Relaxed structures: LaInSe2

In LaInSe2, a fraction x of the In atoms was replaced by Al. Every composition used one cell of 16 atoms with 4 of these sites, and the atoms and the lattice relaxed.

LaInSe2 (Pmc21), relaxed in HSE06 (VASP):
{"group": "Pmc2_1", "cell": {"a": 4.39, "b": 6.011, "c": 8.043}, "sites": [["In", "2b", 0.5, 0.471, 0.1515], ["La", "2a", 0, 0.1153, 0.9989], ["Se", "2a", 0, 0.3775, 0.3665], ["Se", "2b", 0.5, 0.0985, 0.7271]]}

LaInSe2 (Pmc21), relaxed in PBEsol (VASP):
{"group": "Pmc2_1", "cell": {"a": 4.387, "b": 5.94, "c": 7.853}, "sites": [["In", "2b", 0.5, 0.4821, 0.1377], ["La", "2a", 0, 0.1147, 0.0041], ["Se", "2a", 0, 0.3795, 0.369], ["Se", "2b", 0.5, 0.0892, 0.7334]]}

LaInSe2 (Pmc21), relaxed in r2SCAN (VASP):
{"group": "Pmc2_1", "cell": {"a": 4.407, "b": 6.033, "c": 8.067}, "sites": [["In", "2b", 0.5, 0.4705, 0.1516], ["La", "2a", 0, 0.1156, 0.9988], ["Se", "2a", 0, 0.378, 0.3667], ["Se", "2b", 0.5, 0.0992, 0.727]]}

La4AlIn3Se8 (Cm), relaxed in PBEsol (VASP):
{"group": "Cm", "cell": {"a": 11.842, "b": 8.645, "c": 9.84, "beta": 126.81}, "sites": [["Al", "2a", 0.4036, 0, 0.8345], ["In", "2a", 0.1881, 0.5, 0.3478], ["In", "2a", 0.1881, 0, 0.3481], ["In", "2a", 0.4174, 0.5, 0.8577], ["La", "4b", 0.3099, 0.2456, 0.9998], ["La", "4b", 0.4436, 0.2501, 0.5027], ["Se", "2a", 0.0824, 0.5, 0.7784], ["Se", "2a", 0.0903, 0, 0.7716], ["Se", "2a", 0.4319, 0.5, 0.2715], ["Se", "2a", 0.4339, 0, 0.2761], ["Se", "4b", 0.123, 0.2539, 0.1255], ["Se", "4b", 0.2615, 0.235, 0.6409]]}

La4AlIn3Se8 (Cm), relaxed in r2SCAN (VASP):
{"group": "Cm", "cell": {"a": 12.011, "b": 8.692, "c": 10.048, "beta": 126.34}, "sites": [["Al", "2a", 0.3932, 0, 0.821], ["In", "2a", 0.1873, 0.5, 0.3374], ["In", "2a", 0.1881, 0, 0.3421], ["In", "2a", 0.4128, 0.5, 0.8534], ["La", "4b", 0.3117, 0.2439, 0.0017], ["La", "4b", 0.4444, 0.2497, 0.5054], ["Se", "2a", 0.0788, 0.5, 0.7808], ["Se", "2a", 0.087, 0, 0.7743], ["Se", "2a", 0.4378, 0.5, 0.2752], ["Se", "2a", 0.4408, 0, 0.2804], ["Se", "4b", 0.1253, 0.2506, 0.1288], ["Se", "4b", 0.2616, 0.235, 0.6437]]}

La2AlInSe4 (Pm), relaxed in HSE06 (VASP):
{"group": "Pm", "cell": {"a": 5.963, "b": 4.235, "c": 8.104, "beta": 90.67}, "sites": [["Al", "1b", 0.4695, 0.5, 0.1673], ["In", "1b", 0.5395, 0.5, 0.6677], ["La", "1a", 0.125, 0, 0.9986], ["La", "1a", 0.884, 0, 0.491], ["Se", "1a", 0.3822, 0, 0.3476], ["Se", "1a", 0.6206, 0, 0.8801], ["Se", "1b", 0.1014, 0.5, 0.7182], ["Se", "1b", 0.8777, 0.5, 0.2178]]}

La2AlInSe4 (Pm), relaxed in PBEsol (VASP):
{"group": "Pm", "cell": {"a": 5.909, "b": 4.231, "c": 7.92, "beta": 90.46}, "sites": [["Al", "1b", 0.4753, 0.5, 0.1595], ["In", "1b", 0.5333, 0.5, 0.6605], ["La", "1a", 0.1231, 0, 0.9997], ["La", "1a", 0.8847, 0, 0.4931], ["Se", "1a", 0.3847, 0, 0.3506], ["Se", "1a", 0.6191, 0, 0.8834], ["Se", "1b", 0.0937, 0.5, 0.7218], ["Se", "1b", 0.8862, 0.5, 0.2195]]}

La2AlInSe4 (Pm), relaxed in r2SCAN (VASP):
{"group": "Pm", "cell": {"a": 5.986, "b": 4.25, "c": 8.15, "beta": 90.71}, "sites": [["Al", "1b", 0.4696, 0.5, 0.1698], ["In", "1b", 0.5407, 0.5, 0.6678], ["La", "1a", 0.1254, 0, 0.9981], ["La", "1a", 0.8834, 0, 0.491], ["Se", "1a", 0.3817, 0, 0.3471], ["Se", "1a", 0.6204, 0, 0.8788], ["Se", "1b", 0.1022, 0.5, 0.7176], ["Se", "1b", 0.8765, 0.5, 0.218]]}

La4Al3InSe8 (Cm), relaxed in PBEsol (VASP):
{"group": "Cm", "cell": {"a": 11.749, "b": 8.409, "c": 9.816, "beta": 126.6}, "sites": [["Al", "2a", 0.1787, 0, 0.3218], ["Al", "2a", 0.3957, 0, 0.825], ["Al", "2a", 0.4071, 0.5, 0.8395], ["In", "2a", 0.1862, 0.5, 0.34], ["La", "4b", 0.314, 0.25, 0.0027], ["La", "4b", 0.4417, 0.2456, 0.5055], ["Se", "2a", 0.0832, 0, 0.7804], ["Se", "2a", 0.0847, 0.5, 0.7866], ["Se", "2a", 0.4357, 0, 0.2784], ["Se", "2a", 0.4522, 0.5, 0.2867], ["Se", "4b", 0.1251, 0.2348, 0.1293], ["Se", "4b", 0.2633, 0.2502, 0.6451]]}

La4Al3InSe8 (Cm), relaxed in r2SCAN (VASP):
{"group": "Cm", "cell": {"a": 11.901, "b": 8.437, "c": 10.039, "beta": 126.08}, "sites": [["Al", "2a", 0.1764, 0, 0.3132], ["Al", "2a", 0.391, 0, 0.8187], ["Al", "2a", 0.3994, 0.5, 0.8289], ["In", "2a", 0.1868, 0.5, 0.3368], ["La", "4b", 0.3155, 0.2502, 0.0034], ["La", "4b", 0.4411, 0.2446, 0.506], ["Se", "2a", 0.0791, 0, 0.7816], ["Se", "2a", 0.0807, 0.5, 0.7877], ["Se", "2a", 0.4416, 0, 0.281], ["Se", "2a", 0.4573, 0.5, 0.2885], ["Se", "4b", 0.129, 0.2356, 0.1348], ["Se", "4b", 0.2641, 0.2508, 0.6494]]}

LaAlSe2 (Pmc21), relaxed in HSE06 (VASP):
{"group": "Pmc2_1", "cell": {"a": 4.14, "b": 5.896, "c": 8.066}, "sites": [["Al", "2b", 0.5, 0.4637, 0.1794], ["La", "2a", 0, 0.1281, 0.9957], ["Se", "2a", 0, 0.3769, 0.3562], ["Se", "2b", 0.5, 0.1245, 0.7128]]}

LaAlSe2 (Pmc21), relaxed in PBEsol (VASP):
{"group": "Pmc2_1", "cell": {"a": 4.141, "b": 5.849, "c": 7.888}, "sites": [["Al", "2b", 0.5, 0.4664, 0.1751], ["La", "2a", 0, 0.1268, 0.9954], ["Se", "2a", 0, 0.3786, 0.3602], ["Se", "2b", 0.5, 0.1175, 0.7134]]}

LaAlSe2 (Pmc21), relaxed in r2SCAN (VASP):
{"group": "Pmc2_1", "cell": {"a": 4.149, "b": 5.923, "c": 8.128}, "sites": [["Al", "2b", 0.5, 0.4635, 0.1817], ["La", "2a", 0, 0.129, 0.9954], ["Se", "2a", 0, 0.3761, 0.3547], ["Se", "2b", 0.5, 0.1263, 0.7123]]}
